Relaxed structures: C

Films of C with (111) faces were cut to different thicknesses. Hydrogen caps every broken bond. The in-plane lattice was held at the bulk's, and all atoms relaxed.

The (111) surface of C (Fd-3m), 6.2 Å film, hydrogen-capped, relaxed in PBE (Quantum ESPRESSO):
8
Lattice="2.5247 0 0 -1.2624 2.1865 0 0 0 19.8783" pbc="T T F"
H 1.262 0.729 6.528
C 1.262 0.729 7.641
C 0 1.458 8.128
C 0 1.458 9.682
C 0 0 10.196
C 0 0 11.75
C 1.262 0.729 12.237
H 1.262 0.729 13.35

The (111) surface of C (Fd-3m), 14.4 Å film, hydrogen-capped, relaxed in PBE (Quantum ESPRESSO):
16
Lattice="2.5247 0 0 -1.2624 2.1865 0 0 0 28.124" pbc="T T F"
H 1.262 0.729 6.526
C 1.262 0.729 7.639
C 0 1.458 8.127
C 0 1.458 9.68
C 0 0 10.195
C 0 0 11.742
C 1.262 0.729 12.257
C 1.262 0.729 13.804
C 0 1.458 14.32
C 0 1.458 15.867
C 0 0 16.382
C 0 0 17.929
C 1.262 0.729 18.444
C 1.262 0.729 19.997
C 0 1.458 20.485
H 0 1.458 21.598
